Relaxed structures: Tl2InTiCl6

In Tl2InTiCl6, one Cl atom in 18 was replaced by S, Br or I. All runs used one cell of 30 atoms, in which the atoms and the lattice relaxed.

S substituting for Cl in Tl2InTiCl6 (R-3), 1 in 18, spin-polarized, relaxed in r2SCAN:
30
Lattice="-3.8782 6.7948 -0.0441 3.9732 6.8492 0.0338 -0.1764 0.011 -16.4192" pbc="T T T"
Tl -0.061 9.14 -15.194
Cl 0.568 2.723 -15.074
Cl -2.116 4.861 -15.068
Cl 1.108 6.112 -15.122
Ti -0.12 4.547 -13.682
Cl -1.366 2.976 -12.258
Cl 1.887 4.225 -12.294
Cl -0.777 6.376 -12.291
Tl -0.036 13.566 -12.181
In -0.027 9.266 -10.875
Tl -0.202 4.538 -9.708
Cl -2.846 8.308 -9.679
Cl 0.663 11.803 -9.676
Cl 1.89 7.117 -9.444
Ti -0.164 0.205 -8.049
Cl -1.984 6.483 -6.982
Cl 2.781 5.288 -6.754
Tl 0.114 8.998 -6.753
S -0.776 1.827 -6.727
In 0.042 4.426 -5.591
Tl -0.094 0.109 -4.197
Cl 0.707 7.231 -4.193
Cl -1.957 9.443 -4.159
Cl 1.278 10.648 -4.147
Ti 0.053 9.11 -2.771
Cl -1.171 7.595 -1.376
Cl 2.052 8.789 -1.389
Tl 0.027 4.557 -1.259
Cl -0.653 10.967 -1.327
In 3.926 6.793 0.029

S substituting for Cl in Tl2InTiCl6 (R-3), 1 in 18, spin-polarized, relaxed in PBEsol:
30
Lattice="-3.8192 6.6623 -0.03 3.9216 6.7209 0.0557 -0.192 -0.0324 -16.2032" pbc="T T T"
Cl 0.556 2.618 -14.906
Cl -2.083 4.716 -14.864
Cl 1.062 5.949 -14.919
Tl -0.117 8.907 -14.942
Ti -0.129 4.433 -13.5
Cl -1.328 2.909 -12.098
Cl 1.827 4.133 -12.149
Cl -0.796 6.253 -12.107
Tl -0.026 13.296 -11.945
In -0.056 8.968 -10.727
Cl -2.79 8.157 -9.586
Tl -0.21 4.445 -9.533
Cl 0.641 11.556 -9.501
Cl 1.833 6.976 -9.349
Ti -0.156 0.149 -7.981
Cl -1.921 6.333 -6.873
S -0.775 1.808 -6.654
Cl 2.7 5.152 -6.647
Tl 0.165 8.836 -6.641
In -0.021 4.31 -5.48
Tl 3.817 6.805 -4.207
Cl 0.688 7.088 -4.061
Cl 1.23 10.44 -4.086
Cl -1.93 9.214 -3.995
Ti 0.051 8.921 -2.684
Tl 0.057 4.452 -1.25
Cl 2.015 8.648 -1.327
Cl -0.629 10.73 -1.26
Cl -1.112 7.408 -1.233
In -3.808 6.666 -0.053

Br substituting for Cl in Tl2InTiCl6 (R-3), 1 in 18, spin-polarized, relaxed in r2SCAN:
30
Lattice="-3.9823 6.8615 0.0888 3.9326 6.833 0.0452 0.0973 -0.1745 -16.5091" pbc="T T T"
Cl 0.817 2.532 -15.169
Tl 0.063 8.906 -15.168
Cl -1.857 4.697 -15.08
Cl 1.347 5.962 -15.111
Ti 0.092 4.383 -13.715
Cl 2.035 4.041 -12.36
Cl -1.142 2.781 -12.313
Cl -0.642 6.229 -12.281
Tl 0.066 13.461 -12.162
In 0.179 8.898 -10.938
Cl 2.079 6.896 -9.773
Tl 0.03 4.338 -9.731
Cl -2.636 8.175 -9.627
Cl 0.762 11.605 -9.459
Ti 0.019 13.544 -8.184
Br -0.749 1.988 -6.963
Cl 2.652 5.318 -6.83
Cl -2.003 6.496 -6.718
Tl -0.146 9.192 -6.617
In -0.092 4.572 -5.302
Tl 0.024 0.025 -4.292
Cl 1.161 10.727 -4.087
Cl 0.717 7.341 -4.002
Cl -2.021 9.414 -4.023
Ti -0.036 9.156 -2.625
Cl -0.751 10.995 -1.257
Tl 0.014 4.623 -1.161
Cl -1.256 7.59 -1.191
Cl 1.962 8.897 -1.221
In -0.023 0.104 -0.013

Br substituting for Cl in Tl2InTiCl6 (R-3), 1 in 18, spin-polarized, relaxed in PBEsol:
30
Lattice="-3.9053 6.7311 0.0847 3.8648 6.7079 0.0507 0.0759 -0.174 -16.4052" pbc="T T T"
Cl 0.795 2.502 -15.061
Tl 0.063 8.798 -15.102
Cl -1.856 4.614 -15.018
Cl 1.299 5.857 -14.999
Ti 0.079 4.301 -13.629
Cl -1.135 2.732 -12.265
Cl 2.011 3.978 -12.251
Cl -0.648 6.091 -12.206
Tl 0.052 13.212 -12.042
In 0.089 8.759 -10.879
Tl 0.042 4.212 -9.708
Cl 2.025 6.765 -9.674
Cl -2.589 8.019 -9.62
Cl 0.742 11.37 -9.393
Ti 0.012 13.281 -8.137
Br -0.723 1.95 -6.949
Cl 2.606 5.182 -6.745
Cl -1.977 6.378 -6.699
Tl -0.113 9.002 -6.522
In -0.036 4.521 -5.283
Tl 3.836 6.742 -4.283
Cl 0.696 7.191 -4.008
Cl -1.984 9.251 -3.973
Cl 1.139 10.532 -4.022
Ti -0.031 8.993 -2.598
Cl -1.218 7.452 -1.192
Cl 1.918 8.722 -1.22
Cl -0.747 10.808 -1.198
Tl 0.008 4.522 -1.119
In 0.004 0.03 0

I substituting for Cl in Tl2InTiCl6 (R-3), 1 in 18, spin-polarized, relaxed in r2SCAN:
30
Lattice="-3.9755 6.9844 0.1148 3.8619 6.9192 0.0372 0.1737 -0.1995 -16.6938" pbc="T T T"
Cl 0.897 2.587 -15.385
Tl 0.173 9.032 -15.302
Cl -1.771 4.769 -15.245
Cl 1.44 6.031 -15.23
Ti 0.175 4.414 -13.885
Cl 2.125 4.016 -12.551
Cl -1.06 2.766 -12.526
Cl -0.559 6.235 -12.417
Tl 0.075 13.597 -12.361
In 0.252 8.947 -11.055
Cl 2.137 6.882 -10.024
Tl 0.131 4.336 -9.922
Cl -2.542 8.188 -9.723
Cl 0.77 11.701 -9.562
Ti 0.024 13.636 -8.332
I -0.79 2.15 -7.092
Cl 2.551 5.424 -6.993
Cl -2.002 6.517 -6.755
Tl -0.44 9.365 -6.581
In -0.156 4.72 -5.154
Tl 3.831 6.963 -4.343
Cl 0.998 10.949 -4.093
Cl 0.633 7.58 -4.026
Cl -2.144 9.561 -3.897
Ti -0.091 9.344 -2.581
Cl 1.96 9.088 -1.245
Cl -0.76 11.153 -1.17
Tl 0.022 4.723 -1.128
Cl -1.211 7.73 -1.123
In 0.006 0.174 -0.041

I substituting for Cl in Tl2InTiCl6 (R-3), 1 in 18, spin-polarized, relaxed in PBEsol:
30
Lattice="-3.8948 6.827 0.1181 3.8122 6.7794 0.0516 0.148 -0.218 -16.5469" pbc="T T T"
Cl 0.862 2.533 -15.24
Tl 0.147 8.884 -15.183
Cl -1.784 4.653 -15.138
Cl 1.369 5.896 -15.104
Ti 0.156 4.304 -13.765
Cl -1.049 2.697 -12.431
Cl 2.099 3.937 -12.416
Cl -0.562 6.073 -12.311
Tl 0.09 13.294 -12.15
In 0.161 8.786 -10.975
Tl 0.129 4.169 -9.856
Cl 2.068 6.735 -9.846
Cl -2.488 7.994 -9.693
Cl 0.759 11.413 -9.453
Ti 0.029 13.333 -8.23
I -0.741 2.094 -7.05
Cl 2.523 5.248 -6.856
Cl -1.963 6.375 -6.722
Tl -0.345 9.136 -6.478
In -0.058 4.651 -5.132
Tl 3.764 6.819 -4.357
Cl 0.657 7.378 -3.989
Cl 1.035 10.7 -4.004
Cl -2.066 9.369 -3.852
Ti -0.061 9.147 -2.54
Cl 1.914 8.886 -1.203
Tl 0.008 4.616 -1.106
Cl -1.188 7.576 -1.123
Cl -0.759 10.951 -1.122
In 0.014 0.067 -0.007
